Tetragonal LaY4Ga5 from first principles

LaY4Ga5 was derived from LaY4In5 (P4/mmm) by replacing In by Ga.

How was it computed?
r2SCAN: meta-GGA DFT (VASP), gave the structure
PBEsol: plane-wave DFT (Quantum ESPRESSO), relaxed for itself

Computing times, on virtual CPUs of a shared Intel Xeon server
Method | k-points | One run
r2SCAN (VASP) | 9×9×2 | not given
PBEsol (Quantum ESPRESSO) | 9×9×2 | 3.5 min on 8 CPUs
TASK (VASP) | 9×9×2 | not given
One run is the wall time to compute the 10-atom cell from scratch, at fixed geometry with those k-points, plus any analysis of its bands, orbitals and charges, which differs between methods.

The density of states is a broadened average over interpolated bands, and can be 20% or more from the value at the Fermi level itself.

What does the calculation predict?
Formation energy (eV/atom): r2SCAN gives −0.666, PBEsol gives −0.629
Volume per atom (Å³): r2SCAN gives 23.43, PBEsol gives 22.55
Density of states at E_F (states/eV per atom): r2SCAN gives 0.41, PBEsol gives 0.42

It has no band gap in r2SCAN, and the states at the Fermi level are mainly Y d and Ga p. The machine-learned potential PET-MAD-S 1.6 has no result, as it relaxes the parent to another structure.

Where are the atoms?
The crystal is tetragonal (P4/mmm). Its primitive cell in POSCAR format:
LaY4Ga5
1.0
3.6003 0 0
0 3.6003 0
0 0 18.0726
Y Ga La
4 5 1
Direct
0 0 0.2075
0 0 0.7925
0 0 0.4026
0 0 0.5974
0.5 0.5 0.5
0.5 0.5 0.1126
0.5 0.5 0.8874
0.5 0.5 0.3054
0.5 0.5 0.6946
0 0 0